Relaxed structures: Cs3CoCl5

One point defect at a time was put into Cs3CoCl5: Cl interstitial; Cu interstitial; Li interstitial. The perfect cell has 36 atoms. Its lattice was held, and the atoms relaxed.

Cs3CoCl5 (I4/mcm), spin-polarized, relaxed in r2SCAN:
{"group": "I4/mcm", "cell": {"a": 9.252, "c": 14.533}, "sites": [["Cl", "4c", 0, 0, 0], ["Cl", "16l", 0.139, 0.361, 0.3419], ["Co", "4b", 0, 0.5, 0.25], ["Cs", "4a", 0, 0, 0.25], ["Cs", "8h", 0.1642, 0.3358, 0]]}

Cs3CoCl5 (I4/mcm), spin-polarized, relaxed in PBEsol:
{"group": "I4/mcm", "cell": {"a": 9.125, "c": 14.236}, "sites": [["Cl", "4c", 0, 0, 0], ["Cl", "16l", 0.1388, 0.3612, 0.3422], ["Co", "4b", 0, 0.5, 0.25], ["Cs", "4a", 0, 0, 0.25], ["Cs", "8h", 0.1644, 0.3356, 0]]}

A neutral Cl interstitial in Cs3CoCl5 (I4/mcm), 36-atom cell, spin-polarized, relaxed in r2SCAN:
37
Lattice="0 9.2522 0 9.2522 0 0 0 0 -14.5328" pbc="T T T"
Cs 7.739 2.973 -14.393
Cl 4.602 4.476 -14.384
Cl 0.071 9.247 -14.319
Cs 1.662 6.065 -14.215
Cl 5.952 1.193 -12.218
Cl 7.935 5.827 -12.192
Cl 3.467 7.9 -12.195
Cl 1.296 3.217 -12.119
Co 9.223 4.54 -10.873
Cs 4.645 4.553 -10.88
Co 4.695 9.198 -10.865
Cs 9.231 9.175 -10.868
Cl 3.39 1.216 -9.552
Cl 7.91 3.263 -9.566
Cl 1.26 5.867 -9.591
Cl 5.931 7.93 -9.497
Cs 1.506 3.025 -7.398
Cl 4.543 4.572 -7.303
Cs 7.647 6.062 -7.322
Cs 3.059 7.683 -7.279
Cl 9.232 9.185 -7.324
Cs 6.138 1.477 -7.209
Cl 8.18 3.284 -5.193
Cl 1.019 5.822 -5.145
Cl 3.341 1.209 -4.957
Cl 5.868 7.863 -4.976
Cs 0.034 0.341 -3.813
Cs 3.936 4.594 -3.842
Co 4.634 9.16 -3.625
Co 8.917 4.852 -3.539
Cl 6.881 4.67 -2.605
Cl 5.925 1.166 -2.309
Cl 1.013 3.455 -2.342
Cl 9.113 6.749 -2.255
Cl 3.358 7.89 -2.296
Cs 6.338 7.477 -0.259
Cs 3.125 1.427 -0.004

A neutral Cl interstitial in Cs3CoCl5 (I4/mcm), 36-atom cell, spin-polarized, relaxed in PBEsol:
37
Lattice="0 9.1246 0 9.1246 0 0 0 0 -14.2364" pbc="T T T"
Cs 7.642 2.917 -14.16
Cl 4.564 4.405 -14.131
Cl 0.069 9.046 -14.129
Cs 1.663 5.937 -13.874
Cl 5.892 1.168 -12.006
Cl 7.808 5.718 -11.968
Cl 1.245 3.126 -11.85
Cl 3.411 7.815 -11.927
Cs 4.61 4.486 -10.66
Co 9.07 4.464 -10.651
Cs 9.067 9.037 -10.671
Co 4.657 9.09 -10.643
Cl 1.221 5.792 -9.417
Cl 3.401 1.235 -9.341
Cl 7.776 3.23 -9.343
Cl 5.871 7.844 -9.288
Cs 1.505 2.993 -7.276
Cl 9.1 9.081 -7.159
Cl 4.476 4.53 -7.124
Cs 7.529 5.994 -7.148
Cs 3.001 7.589 -7.142
Cs 6.07 1.494 -6.992
Cl 8.181 3.263 -5.021
Cl 0.978 5.755 -5.025
Cl 3.271 1.209 -4.858
Cl 5.746 7.767 -4.892
Cs 0.069 0.316 -3.654
Cs 3.824 4.542 -3.689
Co 4.539 9.043 -3.554
Co 8.76 4.813 -3.522
Cl 6.807 4.645 -2.625
Cl 5.839 1.142 -2.268
Cl 0.973 3.419 -2.266
Cl 9.052 6.535 -2.219
Cl 3.287 7.799 -2.23
Cs 6.252 7.353 -0.301
Cs 3.067 1.412 -0.014

A neutral Cu interstitial in Cs3CoCl5 (I4/mcm), 36-atom cell, spin-polarized, relaxed in r2SCAN:
37
Lattice="0 9.2522 0 9.2522 0 0 0 0 -14.5328" pbc="T T T"
Cs 3.087 1.526 -14.45
Cl 4.609 4.603 -14.45
Cs 7.786 3.065 -14.198
Cl 3.317 7.886 -12.261
Cl 5.914 1.157 -12.196
Cl 8.036 6.01 -12.232
Cl 1.364 3.423 -12.131
Co 0.032 4.728 -10.855
Cs 4.618 4.657 -10.858
Co 4.59 9.141 -10.891
Cs 0.015 9.215 -10.88
Cl 3.314 1.221 -9.593
Cl 7.941 3.419 -9.603
Cl 1.287 6.003 -9.486
Cl 5.867 7.875 -9.532
Cs 6.126 1.503 -7.362
Cs 1.549 3.149 -7.361
Cl 0.025 0.033 -7.327
Cl 4.623 4.657 -7.21
Cs 7.721 6.179 -7.176
Cs 3.136 7.785 -7.172
Cl 8.096 3.174 -5.194
Cl 3.367 1.454 -4.99
Cl 1.196 6.042 -4.939
Cl 6.054 8.099 -4.861
Cs 0.184 0.076 -3.698
Co 4.689 0.198 -3.66
Co 0.063 4.55 -3.666
Cs 4.176 4.821 -3.618
Cu 7.208 3.186 -3.109
Cl 6.013 1.545 -2.28
Cl 7.517 5.327 -2.341
Cl 1.205 3.251 -2.155
Cl 3.434 8.151 -2.248
Cs 1.517 6.126 -0.085
Cs 6.153 7.67 -0.074
Cl 9.23 9.195 -0.044

A neutral Cu interstitial in Cs3CoCl5 (I4/mcm), 36-atom cell, spin-polarized, relaxed in PBEsol:
37
Lattice="0 9.1246 0 9.1246 0 0 0 0 -14.2364" pbc="T T T"
Cl 4.546 4.536 -14.185
Cs 3.035 1.508 -14.136
Cs 7.677 3.017 -13.871
Cl 5.827 1.128 -11.972
Cl 7.93 5.927 -12.003
Cl 3.274 7.785 -12.033
Cl 1.352 3.386 -11.892
Co 4.524 9.015 -10.666
Cs 0.023 9.066 -10.651
Cs 4.548 4.621 -10.634
Co 0.038 4.675 -10.631
Cl 3.276 1.205 -9.378
Cl 7.834 3.386 -9.392
Cl 1.275 5.925 -9.268
Cl 5.783 7.779 -9.314
Cl 0.027 0.042 -7.158
Cs 6.042 1.495 -7.226
Cs 1.543 3.103 -7.246
Cs 7.611 6.112 -7.065
Cl 4.563 4.6 -7.036
Cs 3.098 7.684 -7.031
Cl 8.012 3.159 -5.096
Cl 3.313 1.413 -4.89
Cl 1.161 5.935 -4.845
Cl 5.991 8.018 -4.772
Cs 0.217 0.077 -3.634
Co 4.635 0.192 -3.58
Co 0.029 4.496 -3.581
Cs 4.088 4.743 -3.549
Cu 7.085 3.079 -3.065
Cl 7.385 5.206 -2.307
Cl 5.939 1.47 -2.205
Cl 3.385 8.041 -2.215
Cl 1.173 3.248 -2.112
Cl 9.105 9.069 -0.075
Cs 1.511 6.053 -0.037
Cs 6.066 7.56 -0.047

A neutral Li interstitial in Cs3CoCl5 (I4/mcm), 36-atom cell, spin-polarized, relaxed in r2SCAN:
37
Lattice="0 9.2522 0 9.2522 0 0 0 0 -14.5328" pbc="T T T"
Cs 7.743 3.05 -14.52
Cl 9.173 9.144 -14.451
Cs 2.997 1.181 -14.103
Cl 7.9 5.846 -12.26
Cl 5.961 1.165 -12.246
Cl 1.339 3.413 -12.238
Cl 3.547 7.636 -12.186
Co 0.012 4.658 -10.895
Co 4.75 9.071 -10.87
Cs 4.704 4.509 -10.826
Cs 9.192 9.187 -10.827
Cl 3.345 1.163 -9.675
Cl 8.034 3.316 -9.557
Cl 1.288 5.944 -9.546
Cl 6.042 7.922 -9.423
Cl 4.727 4.682 -7.408
Cs 6.205 1.567 -7.283
Cs 1.625 3.071 -7.297
Cs 3.164 7.762 -7.266
Cs 7.908 6.119 -7.175
Cl 0.095 9.247 -7.212
Cl 6.015 8.193 -5.084
Cl 8.084 3.252 -4.962
Cl 1.502 5.755 -4.96
Cl 3.542 1.797 -4.662
Cs 5.023 5.157 -4.037
Co 4.665 0.038 -3.625
Co 0.216 4.451 -3.599
Cs 0.048 9.188 -3.607
Li 3.765 2.678 -2.375
Cl 8.134 5.849 -2.351
Cl 3.261 8.011 -2.334
Cl 1.343 3.07 -2.13
Cl 5.727 1.276 -1.996
Cl 4.456 4.292 -0.712
Cs 1.537 6.086 -0.06
Cs 6.128 7.581 -0.124

A neutral Li interstitial in Cs3CoCl5 (I4/mcm), 36-atom cell, spin-polarized, relaxed in PBEsol:
37
Lattice="0 9.1246 0 9.1246 0 0 0 0 -14.2364" pbc="T T T"
Cs 7.644 3 -14.207
Cl 9.05 9.009 -14.164
Cs 2.944 1.174 -13.784
Cl 5.876 1.138 -12.014
Cl 1.324 3.38 -12
Cl 7.783 5.746 -12.038
Cl 3.516 7.525 -11.947
Co 0.011 4.603 -10.674
Co 4.687 8.944 -10.654
Cs 4.656 4.461 -10.596
Cs 9.031 9.038 -10.592
Cl 3.309 1.139 -9.477
Cl 7.932 3.277 -9.346
Cl 1.267 5.862 -9.327
Cl 5.952 7.822 -9.208
Cs 6.132 1.553 -7.156
Cs 1.603 3.028 -7.177
Cl 4.664 4.616 -7.247
Cs 3.116 7.646 -7.146
Cs 7.8 6.037 -7.046
Cl 0.095 9.12 -7.044
Cl 5.909 8.107 -4.986
Cl 7.983 3.217 -4.872
Cl 1.483 5.663 -4.868
Cl 3.528 1.762 -4.588
Cs 4.979 5.107 -3.957
Co 4.588 0.053 -3.532
Co 0.21 4.397 -3.536
Cs 0.035 9.068 -3.531
Li 3.681 2.646 -2.33
Cl 8.04 5.762 -2.295
Cl 3.219 7.907 -2.299
Cl 1.292 3.017 -2.083
Cl 5.635 1.233 -1.928
Cl 4.397 4.238 -0.713
Cs 6.058 7.47 -0.099
Cs 1.519 5.993 -0.043
